Relaxed structures: VSiC2

In VSiC2, every V atom was replaced by Ti, Nb or Ta. Each began in the structure of VSiC2, and the atoms and the lattice relaxed within its symmetry.

TaSiC2 (P3m1), held on the lattice of VSiC2, relaxed in PBEsol (VASP):
{"group": "P3m1", "cell": {"a": 3.106, "c": 10.34}, "sites": [["C", "1a", 0, 0, 0.2225], ["C", "1b", "1/3", "2/3", 0.4968], ["C", "1b", "1/3", "2/3", 0.9998], ["C", "1c", "2/3", "1/3", 0.7758], ["Si", "1a", 0, 0, 0.0492], ["Si", "1b", "1/3", "2/3", 0.8212], ["Ta", "1b", "1/3", "2/3", 0.3061], ["Ta", "1c", "2/3", "1/3", 0.5766]]}
